Relaxed structures: Mo2Ru2CP3

Biaxial strain was applied to Mo2Ru2CP3 in the (0001) plane. Positive strain is tensile. The atoms and the rest of the lattice relaxed, so that the only stress is the imposed one.

Mo2Ru2CP3 (P3m1), +0.75% biaxial strain in the (0001) plane, relaxed in r2SCAN (VASP):
{"group": "P3m1", "cell": {"a": 3.242, "c": 11.705}, "sites": [["C", "1a", 0, 0, 0.8744], ["Mo", "1b", "1/3", "2/3", 0.5025], ["Mo", "1b", "1/3", "2/3", 0.9857], ["P", "1a", 0, 0, 0.643], ["P", "1c", "2/3", "1/3", 0.1199], ["P", "1c", "2/3", "1/3", 0.3693], ["Ru", "1b", "1/3", "2/3", 0.2463], ["Ru", "1b", "1/3", "2/3", 0.7588]]}

Mo2Ru2CP3 (P3m1), +0.75% biaxial strain in the (0001) plane, relaxed in PBE (VASP):
{"group": "P3m1", "cell": {"a": 3.242, "c": 11.787}, "sites": [["C", "1a", 0, 0, 0.8726], ["Mo", "1b", "1/3", "2/3", 0.5031], ["Mo", "1b", "1/3", "2/3", 0.9855], ["P", "1a", 0, 0, 0.6425], ["P", "1c", "2/3", "1/3", 0.1195], ["P", "1c", "2/3", "1/3", 0.3697], ["Ru", "1b", "1/3", "2/3", 0.2468], ["Ru", "1b", "1/3", "2/3", 0.7603]]}

Mo2Ru2CP3 (P3m1), +1.5% biaxial strain in the (0001) plane, relaxed in r2SCAN (VASP):
{"group": "P3m1", "cell": {"a": 3.266, "c": 11.646}, "sites": [["C", "1a", 0, 0, 0.8751], ["Mo", "1b", "1/3", "2/3", 0.5022], ["Mo", "1b", "1/3", "2/3", 0.9859], ["P", "1a", 0, 0, 0.6433], ["P", "1c", "2/3", "1/3", 0.1205], ["P", "1c", "2/3", "1/3", 0.369], ["Ru", "1b", "1/3", "2/3", 0.2459], ["Ru", "1b", "1/3", "2/3", 0.7582]]}

Mo2Ru2CP3 (P3m1), +1.5% biaxial strain in the (0001) plane, relaxed in PBE (VASP):
{"group": "P3m1", "cell": {"a": 3.266, "c": 11.724}, "sites": [["C", "1a", 0, 0, 0.873], ["Mo", "1b", "1/3", "2/3", 0.5029], ["Mo", "1b", "1/3", "2/3", 0.9858], ["P", "1a", 0, 0, 0.6427], ["P", "1c", "2/3", "1/3", 0.12], ["P", "1c", "2/3", "1/3", 0.3694], ["Ru", "1b", "1/3", "2/3", 0.2464], ["Ru", "1b", "1/3", "2/3", 0.7598]]}

Mo2Ru2CP3 (P3m1), +2.25% biaxial strain in the (0001) plane, relaxed in r2SCAN (VASP):
{"group": "P3m1", "cell": {"a": 3.29, "c": 11.588}, "sites": [["C", "1a", 0, 0, 0.876], ["Mo", "1b", "1/3", "2/3", 0.5018], ["Mo", "1b", "1/3", "2/3", 0.9859], ["P", "1a", 0, 0, 0.6436], ["P", "1c", "2/3", "1/3", 0.121], ["P", "1c", "2/3", "1/3", 0.3687], ["Ru", "1b", "1/3", "2/3", 0.2453], ["Ru", "1b", "1/3", "2/3", 0.7576]]}

Mo2Ru2CP3 (P3m1), +2.25% biaxial strain in the (0001) plane, relaxed in PBE (VASP):
{"group": "P3m1", "cell": {"a": 3.291, "c": 11.661}, "sites": [["C", "1a", 0, 0, 0.8732], ["Mo", "1b", "1/3", "2/3", 0.5027], ["Mo", "1b", "1/3", "2/3", 0.9861], ["P", "1a", 0, 0, 0.643], ["P", "1c", "2/3", "1/3", 0.1204], ["P", "1c", "2/3", "1/3", 0.3691], ["Ru", "1b", "1/3", "2/3", 0.2462], ["Ru", "1b", "1/3", "2/3", 0.7593]]}

Mo2Ru2CP3 (P3m1), +2.25% biaxial strain in the (0001) plane, other dimensions held, relaxed in r2SCAN (VASP):
{"group": "P3m1", "cell": {"a": 3.29, "c": 11.767}, "sites": [["C", "1a", 0, 0, 0.8792], ["Mo", "1b", "1/3", "2/3", 0.5012], ["Mo", "1b", "1/3", "2/3", 0.9844], ["P", "1a", 0, 0, 0.6438], ["P", "1c", "2/3", "1/3", 0.1211], ["P", "1c", "2/3", "1/3", 0.369], ["Ru", "1b", "1/3", "2/3", 0.245], ["Ru", "1b", "1/3", "2/3", 0.7564]]}

Mo2Ru2CP3 (P3m1), +2.25% biaxial strain in the (0001) plane, other dimensions held, relaxed in PBE (VASP):
{"group": "P3m1", "cell": {"a": 3.291, "c": 11.853}, "sites": [["C", "1a", 0, 0, 0.8752], ["Mo", "1b", "1/3", "2/3", 0.5025], ["Mo", "1b", "1/3", "2/3", 0.9848], ["P", "1a", 0, 0, 0.643], ["P", "1c", "2/3", "1/3", 0.1201], ["P", "1c", "2/3", "1/3", 0.3694], ["Ru", "1b", "1/3", "2/3", 0.2462], ["Ru", "1b", "1/3", "2/3", 0.7589]]}
